Computed properties of Mg2Zn5O7 (Cm)

The starting structure is that of ZnO (F-43m), with 2/7 of the Zn replaced by Mg in one ordered arrangement.

Method
Structure relaxed by PBEsol in the program VASP. Relaxed separately: the machine-learned potential SevenNet-0.

Computing times, on virtual CPUs of a shared server
Method | k-points | One run
PBEsol (VASP) | 7×7×3 | 3.3 min on 4 CPUs
SevenNet-0 | n/a | under 1 s on 1 CPU
One run is the wall time to compute the 14-atom cell from scratch, at fixed geometry with those k-points, plus any analysis of its bands, orbitals and charges, which differs between methods.

Structure
data_Mg2Zn5O7
_symmetry_space_group_name_H-M 'Cm'
_symmetry_Int_Tables_number 8
_cell_length_a 13.961
_cell_length_b 3.238
_cell_length_c 7.891
_cell_angle_alpha 90
_cell_angle_beta 111.62
_cell_angle_gamma 90
loop_
_atom_site_label
_atom_site_fract_x
_atom_site_fract_y
_atom_site_fract_z
O1 0.1425 0 0.1783
O2 0.858 0 0.3199
O3 0.5714 0 0.4647
O4 0.2862 0 0.608
O5 0.9996 0 0.7496
O6 0.7154 0 0.8928
O7 0.4274 0 0.0364
Mg1 0.4289 0 0.287
Mg2 0.2852 0 0.8566
Zn1 0.999 0 0.9999
Zn2 0.7142 0 0.1426
Zn3 0.1436 0 0.4297
Zn4 0.8564 0 0.5681
Zn5 0.5722 0 0.7163

Mg has 4 O at 1.96 to 1.97 Å; Zn has 4 O at 1.97 to 1.99 Å.

Properties
Property | PBEsol | SevenNet-0
Band gap (eV) | 1.24 | n/a
Formation energy (eV/atom) | −1.831 | −1.805
Volume per atom (Å³) | 11.85 | 12.38
Bulk modulus (GPa) | n/a | 125
Harmonic-mean electron mass (m_e) | 0.207 | n/a
Harmonic-mean hole mass (m_e) | 0.62 | n/a

In PBEsol the gap is direct; the valence edge is mainly O p and Zn d; the conduction edge is mainly Zn s and O s.

Stability
At 0 K, SevenNet-0 finds no imaginary vibration in a supercell of 56 atoms.